Relaxed structures: V2IrTe6

Films of V2IrTe6 were cut with (100) or (110) faces. Each has the bulk's composition, and bare surfaces. Indices refer to the conventional cell of the ordered crystal (C2/m). The in-plane lattice was held at the bulk's, and all atoms relaxed.

V2IrTe6 (C2/m), spin-polarized, relaxed in r2SCAN:
{"group": "C2/m", "cell": {"a": 19.737, "b": 4.03, "c": 5.643, "beta": 90.39}, "sites": [["Ir", "2a", 0, 0, 0], ["Te", "4i", 0.0455, 0.5, 0.2773], ["Te", "4i", 0.1168, 0, 0.7673], ["Te", "4i", 0.2142, 0, 0.2291], ["V", "4i", 0.1695, 0.5, 0.51]]}

The (100) surface of V2IrTe6 (C2/m), 9.6 Å film, spin-polarized, relaxed in r2SCAN:
9
Lattice="4.0306 0 0 0 5.6401 0 0 0 21.201" pbc="T T F"
Te 2.015 1.48 6.234
V 0 2.808 7.389
Te 2.015 4.495 8.172
Te 0 1.593 9.76
Ir 2.015 0.036 10.6
Te 0 4.12 11.441
Te 2.015 1.217 13.029
V 0 2.905 13.812
Te 2.015 4.233 14.967

The (100) surface of V2IrTe6 (C2/m), 9.6 Å film, spin-polarized, relaxed in PBEsol:
9
Lattice="3.9521 0 0 0 5.6055 0 0 0 21.201" pbc="T T F"
Te 1.976 1.475 6.307
V 0 2.77 7.438
Te 1.976 4.415 8.228
Te 0 1.575 9.722
Ir 1.976 0.036 10.6
Te 0 4.102 11.479
Te 1.976 1.263 12.973
V 0 2.907 13.763
Te 1.976 4.203 14.894

The (110) surface of V2IrTe6 (C2/m), 7.7 Å film, spin-polarized, relaxed in r2SCAN:
18
Lattice="5.6401 -0.0131 0 -0.059 10.0737 0 0 0 20.3646" pbc="T T F"
Te 4.038 9.464 6.582
Te 1.72 5.126 6.755
V 2.745 7.377 7.343
Te 4.468 2.883 7.523
Ir 5.505 0.667 8.447
Te 1.12 8.593 8.97
V 2.999 4.416 9.07
Te 4.203 6.875 9.408
Te 1.605 2.074 9.825
Te 4.029 0.393 10.539
Te 1.372 5.665 10.957
V 2.577 8.125 11.295
Te 4.456 3.948 11.394
Ir 0.129 1.8 11.918
Te 1.108 9.657 12.841
V 2.83 5.164 13.022
Te 3.856 7.415 13.609
Te 1.537 3.077 13.782

The (110) surface of V2IrTe6 (C2/m), 7.7 Å film, spin-polarized, relaxed in PBEsol:
18
Lattice="5.6055 0.0002 0 -0.0356 9.7529 0 0 0 20.3646" pbc="T T F"
Te 3.905 9.155 6.771
Te 1.338 5.025 7.286
Te 4.18 2.927 7.705
V 2.722 7.106 7.655
Ir 5.418 0.792 8.497
Te 1.166 8.469 9.044
Te 4.464 6.56 9.273
V 2.852 4.488 9.397
Te 1.632 2.127 9.788
Te 3.974 0.274 10.577
V 2.719 7.666 10.968
Te 1.106 5.594 11.092
Te 4.404 3.685 11.321
Ir 0.188 1.61 11.868
V 2.848 5.048 12.71
Te 1.39 9.227 12.659
Te 4.232 7.129 13.079
Te 1.665 3 13.594
